Relaxed structures: Pt2STe

Sheets with different numbers of (0001) layers were taken from layered Pt2STe, stacked as in the bulk. Indices refer to the conventional cell of the ordered crystal (R3m). Each sheet stands free in vacuum, and its atoms and in-plane lattice relaxed.

A sheet of Pt2STe (R3m), 1 layer, relaxed in PBE+D3(BJ) (VASP):
4
Lattice="3.7582 0 0 -1.8791 3.2547 0 0 0 16.9309" pbc="T T F"
S 0 0 6.539
Pt 1.879 1.085 7.391
Pt 0 2.17 9.014
Te 0 0 10.444

A sheet of Pt2STe (R3m), 2 layers, relaxed in PBE+D3(BJ) (VASP):
8
Lattice="3.7471 0 0 -1.8736 3.2451 0 0 0 23.3332" pbc="T T F"
S 0 0 6.495
Pt 1.874 1.082 7.376
Pt 0 2.163 9.022
Te 0 0 10.433
S 1.874 1.082 12.906
Pt 0 2.163 13.836
Pt 0 0 15.444
Te 1.874 1.082 16.873

A sheet of Pt2STe (R3m), 3 layers, relaxed in PBE+D3(BJ) (VASP):
12
Lattice="3.7504 0 0 -1.8752 3.2479 0 0 0 29.7355" pbc="T T F"
S 0 0 6.49
Pt 1.875 1.083 7.36
Pt 0 2.165 9.004
Te 0 0 10.414
S 1.875 1.083 12.886
Pt 0 2.165 13.813
Pt 0 0 15.432
Te 1.875 1.083 16.835
S 0 2.165 19.336
Pt 0 0 20.26
Pt 1.875 1.083 21.867
Te 0 2.165 23.294

A sheet of Pt2STe (R3m), 4 layers, relaxed in PBE+D3(BJ) (VASP):
16
Lattice="3.7506 0 0 -1.8753 3.2481 0 0 0 36.1377" pbc="T T F"
S 0 0 6.485
Pt 1.875 1.083 7.359
Pt 0 2.165 9.002
Te 0 0 10.412
S 1.875 1.083 12.875
Pt 0 2.165 13.803
Pt 0 0 15.422
Te 1.875 1.083 16.823
S 0 2.165 19.308
Pt 0 0 20.232
Pt 1.875 1.083 21.854
Te 0 2.165 23.257
S 0 0 25.741
Pt 1.875 1.083 26.663
Pt 0 2.165 28.271
Te 0 0 29.696
